Relaxed structures: HgZn3S3Se

In HgZn3S3Se, one Zn atom in 18 (site 6 of 6) was replaced by Al, In or Au. All runs used one cell of 48 atoms, in which the atoms and the lattice relaxed.

HgZn3S3Se (P3m1), relaxed in r2SCAN:
{"group": "P3m1", "cell": {"a": 3.934, "c": 26.082}, "sites": [["Hg", "1a", 0, 0, 0.9941], ["Hg", "1c", "2/3", "1/3", 0.133], ["S", "1a", 0, 0, 0.0902], ["S", "1a", 0, 0, 0.356], ["S", "1a", 0, 0, 0.5907], ["S", "1a", 0, 0, 0.835], ["S", "1b", "1/3", "2/3", 0.4736], ["S", "1b", "1/3", "2/3", 0.9517], ["Se", "1c", "2/3", "1/3", 0.2336], ["Se", "1c", "2/3", "1/3", 0.7124], ["Zn", "1a", 0, 0, 0.2669], ["Zn", "1a", 0, 0, 0.5014], ["Zn", "1a", 0, 0, 0.746], ["Zn", "1b", "1/3", "2/3", 0.3841], ["Zn", "1b", "1/3", "2/3", 0.8627], ["Zn", "1c", "2/3", "1/3", 0.6185]]}

HgZn3S3Se (P3m1), relaxed in PBEsol:
{"group": "P3m1", "cell": {"a": 3.91, "c": 25.884}, "sites": [["Hg", "1a", 0, 0, 0.9941], ["Hg", "1c", "2/3", "1/3", 0.1324], ["S", "1a", 0, 0, 0.0902], ["S", "1a", 0, 0, 0.3559], ["S", "1a", 0, 0, 0.5908], ["S", "1a", 0, 0, 0.8355], ["S", "1b", "1/3", "2/3", 0.4736], ["S", "1b", "1/3", "2/3", 0.9523], ["Se", "1c", "2/3", "1/3", 0.2331], ["Se", "1c", "2/3", "1/3", 0.7126], ["Zn", "1a", 0, 0, 0.2666], ["Zn", "1a", 0, 0, 0.5012], ["Zn", "1a", 0, 0, 0.7463], ["Zn", "1b", "1/3", "2/3", 0.3839], ["Zn", "1b", "1/3", "2/3", 0.863], ["Zn", "1c", "2/3", "1/3", 0.6184]]}

HgZn3S3Se (P3m1), relaxed in HSE06:
{"group": "P3m1", "cell": {"a": 3.962, "c": 26.116}, "sites": [["Hg", "1a", 0, 0, 0.9941], ["Hg", "1c", "2/3", "1/3", 0.1314], ["S", "1a", 0, 0, 0.0905], ["S", "1a", 0, 0, 0.3551], ["S", "1a", 0, 0, 0.5909], ["S", "1a", 0, 0, 0.8363], ["S", "1b", "1/3", "2/3", 0.4732], ["S", "1b", "1/3", "2/3", 0.9538], ["Se", "1c", "2/3", "1/3", 0.2321], ["Se", "1c", "2/3", "1/3", 0.7132], ["Zn", "1a", 0, 0, 0.2655], ["Zn", "1a", 0, 0, 0.501], ["Zn", "1a", 0, 0, 0.7467], ["Zn", "1b", "1/3", "2/3", 0.3833], ["Zn", "1b", "1/3", "2/3", 0.864], ["Zn", "1c", "2/3", "1/3", 0.6188]]}

Al substituting for Zn (site 6 of 6) in HgZn3S3Se (P3m1), 1 in 18, relaxed in r2SCAN:
{"group": "P31m", "cell": {"a": 6.834, "c": 26.181}, "sites": [["Al", "1a", 0, 0, 0.4978], ["Hg", "1a", 0, 0, 0.0054], ["Hg", "2b", "1/3", "2/3", 0.0059], ["Hg", "3c", 0, 0.3341, 0.8681], ["S", "1a", 0, 0, 0.1659], ["S", "1a", 0, 0, 0.4112], ["S", "1a", 0, 0, 0.6435], ["S", "1a", 0, 0, 0.9099], ["S", "2b", "1/3", "2/3", 0.1661], ["S", "2b", "1/3", "2/3", 0.4093], ["S", "2b", "1/3", "2/3", 0.6414], ["S", "2b", "1/3", "2/3", 0.9103], ["S", "3c", 0, 0.6671, 0.0493], ["S", "3c", 0, 0.6775, 0.5253], ["Se", "3c", 0, 0.3325, 0.2882], ["Se", "3c", 0, 0.3345, 0.765], ["Zn", "1a", 0, 0, 0.2532], ["Zn", "1a", 0, 0, 0.7349], ["Zn", "2b", "1/3", "2/3", 0.2535], ["Zn", "2b", "1/3", "2/3", 0.4974], ["Zn", "2b", "1/3", "2/3", 0.7332], ["Zn", "3c", 0, 0.3387, 0.3803], ["Zn", "3c", 0, 0.6665, 0.1368], ["Zn", "3c", 0, 0.6692, 0.6182]]}

Al substituting for Zn (site 6 of 6) in HgZn3S3Se (P3m1), 1 in 18, relaxed in PBEsol:
{"group": "P31m", "cell": {"a": 6.797, "c": 25.944}, "sites": [["Al", "1a", 0, 0, 0.5017], ["Hg", "1a", 0, 0, 0.9945], ["Hg", "2b", "1/3", "2/3", 0.9941], ["Hg", "3c", 0, 0.6661, 0.1314], ["S", "1a", 0, 0, 0.0903], ["S", "1a", 0, 0, 0.3561], ["S", "1a", 0, 0, 0.5894], ["S", "1a", 0, 0, 0.8351], ["S", "2b", "1/3", "2/3", 0.0899], ["S", "2b", "1/3", "2/3", 0.3578], ["S", "2b", "1/3", "2/3", 0.5909], ["S", "2b", "1/3", "2/3", 0.8348], ["S", "3c", 0, 0.3252, 0.4743], ["S", "3c", 0, 0.333, 0.9518], ["Se", "3c", 0, 0.6656, 0.234], ["Se", "3c", 0, 0.6675, 0.7123], ["Zn", "1a", 0, 0, 0.2648], ["Zn", "1a", 0, 0, 0.7472], ["Zn", "2b", "1/3", "2/3", 0.2664], ["Zn", "2b", "1/3", "2/3", 0.5024], ["Zn", "2b", "1/3", "2/3", 0.7468], ["Zn", "3c", 0, 0.3312, 0.3815], ["Zn", "3c", 0, 0.3335, 0.8635], ["Zn", "3c", 0, 0.6618, 0.6195]]}

Al substituting for Zn (site 6 of 6) in HgZn3S3Se (P3m1), 1 in 18, relaxed in HSE06:
{"group": "P31m", "cell": {"a": 6.882, "c": 26.205}, "sites": [["Al", "1a", 0, 0, 0.4981], ["Hg", "1a", 0, 0, 0.0056], ["Hg", "2b", "1/3", "2/3", 0.0059], ["Hg", "3c", 0, 0.3339, 0.8698], ["S", "1a", 0, 0, 0.1647], ["S", "1a", 0, 0, 0.4114], ["S", "1a", 0, 0, 0.6443], ["S", "1a", 0, 0, 0.9096], ["S", "2b", "1/3", "2/3", 0.1649], ["S", "2b", "1/3", "2/3", 0.409], ["S", "2b", "1/3", "2/3", 0.6422], ["S", "2b", "1/3", "2/3", 0.9099], ["S", "3c", 0, 0.6669, 0.0473], ["S", "3c", 0, 0.679, 0.5254], ["Se", "3c", 0, 0.3324, 0.2875], ["Se", "3c", 0, 0.3344, 0.7666], ["Zn", "1a", 0, 0, 0.2525], ["Zn", "1a", 0, 0, 0.7363], ["Zn", "2b", "1/3", "2/3", 0.2529], ["Zn", "2b", "1/3", "2/3", 0.4976], ["Zn", "2b", "1/3", "2/3", 0.7347], ["Zn", "3c", 0, 0.3386, 0.3801], ["Zn", "3c", 0, 0.6665, 0.1355], ["Zn", "3c", 0, 0.6693, 0.6189]]}

In substituting for Zn (site 6 of 6) in HgZn3S3Se (P3m1), 1 in 18, relaxed in r2SCAN:
{"group": "P31m", "cell": {"a": 6.868, "c": 26.17}, "sites": [["Hg", "1a", 0, 0, 0.0071], ["Hg", "2b", "1/3", "2/3", 0.0054], ["Hg", "3c", 0, 0.3311, 0.8687], ["In", "1a", 0, 0, 0.5025], ["S", "1a", 0, 0, 0.164], ["S", "1a", 0, 0, 0.4043], ["S", "1a", 0, 0, 0.6424], ["S", "1a", 0, 0, 0.9109], ["S", "2b", "1/3", "2/3", 0.1638], ["S", "2b", "1/3", "2/3", 0.4079], ["S", "2b", "1/3", "2/3", 0.6467], ["S", "2b", "1/3", "2/3", 0.9096], ["S", "3c", 0, 0.6344, 0.529], ["S", "3c", 0, 0.6653, 0.0477], ["Se", "3c", 0, 0.3311, 0.7671], ["Se", "3c", 0, 0.3342, 0.2855], ["Zn", "1a", 0, 0, 0.2524], ["Zn", "1a", 0, 0, 0.7332], ["Zn", "2b", "1/3", "2/3", 0.2519], ["Zn", "2b", "1/3", "2/3", 0.4969], ["Zn", "2b", "1/3", "2/3", 0.7364], ["Zn", "3c", 0, 0.3375, 0.3785], ["Zn", "3c", 0, 0.6603, 0.6192], ["Zn", "3c", 0, 0.6666, 0.1361]]}

In substituting for Zn (site 6 of 6) in HgZn3S3Se (P3m1), 1 in 18, relaxed in PBEsol:
{"group": "P31m", "cell": {"a": 6.826, "c": 25.962}, "sites": [["Hg", "1a", 0, 0, 0.9931], ["Hg", "2b", "1/3", "2/3", 0.9945], ["Hg", "3c", 0, 0.6685, 0.1308], ["In", "1a", 0, 0, 0.4975], ["S", "1a", 0, 0, 0.0892], ["S", "1a", 0, 0, 0.3572], ["S", "1a", 0, 0, 0.5961], ["S", "1a", 0, 0, 0.8365], ["S", "2b", "1/3", "2/3", 0.0903], ["S", "2b", "1/3", "2/3", 0.3531], ["S", "2b", "1/3", "2/3", 0.5922], ["S", "2b", "1/3", "2/3", 0.8369], ["S", "3c", 0, 0.3344, 0.953], ["S", "3c", 0, 0.3653, 0.4708], ["Se", "3c", 0, 0.6658, 0.7147], ["Se", "3c", 0, 0.6689, 0.2322], ["Zn", "1a", 0, 0, 0.2664], ["Zn", "1a", 0, 0, 0.7478], ["Zn", "2b", "1/3", "2/3", 0.2633], ["Zn", "2b", "1/3", "2/3", 0.503], ["Zn", "2b", "1/3", "2/3", 0.7484], ["Zn", "3c", 0, 0.3333, 0.8642], ["Zn", "3c", 0, 0.3393, 0.3805], ["Zn", "3c", 0, 0.6625, 0.6213]]}

In substituting for Zn (site 6 of 6) in HgZn3S3Se (P3m1), 1 in 18, relaxed in HSE06:
{"group": "P31m", "cell": {"a": 6.913, "c": 26.22}, "sites": [["Hg", "1a", 0, 0, 0.9936], ["Hg", "2b", "1/3", "2/3", 0.9943], ["Hg", "3c", 0, 0.6677, 0.1297], ["In", "1a", 0, 0, 0.498], ["S", "1a", 0, 0, 0.0898], ["S", "1a", 0, 0, 0.3564], ["S", "1a", 0, 0, 0.5955], ["S", "1a", 0, 0, 0.837], ["S", "2b", "1/3", "2/3", 0.0904], ["S", "2b", "1/3", "2/3", 0.3529], ["S", "2b", "1/3", "2/3", 0.5921], ["S", "2b", "1/3", "2/3", 0.8374], ["S", "3c", 0, 0.3338, 0.9541], ["S", "3c", 0, 0.36, 0.4709], ["Se", "3c", 0, 0.6658, 0.7151], ["Se", "3c", 0, 0.6684, 0.2315], ["Zn", "1a", 0, 0, 0.2648], ["Zn", "1a", 0, 0, 0.7482], ["Zn", "2b", "1/3", "2/3", 0.2624], ["Zn", "2b", "1/3", "2/3", 0.5026], ["Zn", "2b", "1/3", "2/3", 0.7488], ["Zn", "3c", 0, 0.3331, 0.8653], ["Zn", "3c", 0, 0.3386, 0.3799], ["Zn", "3c", 0, 0.662, 0.6218]]}

Au substituting for Zn (site 6 of 6) in HgZn3S3Se (P3m1), 1 in 18, spin-polarized, relaxed in r2SCAN:
{"group": "P31m", "cell": {"a": 6.831, "c": 26.08}, "sites": [["Au", "1a", 0, 0, 0.5019], ["Hg", "1a", 0, 0, 0.0068], ["Hg", "2b", "1/3", "2/3", 0.0054], ["Hg", "3c", 0, 0.3317, 0.8668], ["S", "1a", 0, 0, 0.1645], ["S", "1a", 0, 0, 0.4062], ["S", "1a", 0, 0, 0.6433], ["S", "1a", 0, 0, 0.9106], ["S", "2b", "1/3", "2/3", 0.1646], ["S", "2b", "1/3", "2/3", 0.4087], ["S", "2b", "1/3", "2/3", 0.6451], ["S", "2b", "1/3", "2/3", 0.9096], ["S", "3c", 0, 0.6481, 0.527], ["S", "3c", 0, 0.6655, 0.0481], ["Se", "3c", 0, 0.3322, 0.7667], ["Se", "3c", 0, 0.3335, 0.2869], ["Zn", "1a", 0, 0, 0.254], ["Zn", "1a", 0, 0, 0.7319], ["Zn", "2b", "1/3", "2/3", 0.254], ["Zn", "2b", "1/3", "2/3", 0.4987], ["Zn", "2b", "1/3", "2/3", 0.7336], ["Zn", "3c", 0, 0.3339, 0.3818], ["Zn", "3c", 0, 0.6637, 0.6157], ["Zn", "3c", 0, 0.6665, 0.1375]]}

Au substituting for Zn (site 6 of 6) in HgZn3S3Se (P3m1), 1 in 18, spin-polarized, relaxed in PBEsol:
{"group": "P31m", "cell": {"a": 6.781, "c": 25.913}, "sites": [["Au", "1a", 0, 0, 0.4987], ["Hg", "1a", 0, 0, 0.9937], ["Hg", "2b", "1/3", "2/3", 0.9945], ["Hg", "3c", 0, 0.6677, 0.1327], ["S", "1a", 0, 0, 0.0895], ["S", "1a", 0, 0, 0.3565], ["S", "1a", 0, 0, 0.5945], ["S", "1a", 0, 0, 0.8358], ["S", "2b", "1/3", "2/3", 0.0901], ["S", "2b", "1/3", "2/3", 0.3546], ["S", "2b", "1/3", "2/3", 0.5912], ["S", "2b", "1/3", "2/3", 0.8361], ["S", "3c", 0, 0.3339, 0.9525], ["S", "3c", 0, 0.3484, 0.4728], ["Se", "3c", 0, 0.6658, 0.7134], ["Se", "3c", 0, 0.6678, 0.2327], ["Zn", "1a", 0, 0, 0.2679], ["Zn", "1a", 0, 0, 0.746], ["Zn", "2b", "1/3", "2/3", 0.2661], ["Zn", "2b", "1/3", "2/3", 0.5011], ["Zn", "2b", "1/3", "2/3", 0.7465], ["Zn", "3c", 0, 0.3331, 0.8627], ["Zn", "3c", 0, 0.3361, 0.384], ["Zn", "3c", 0, 0.667, 0.6182]]}
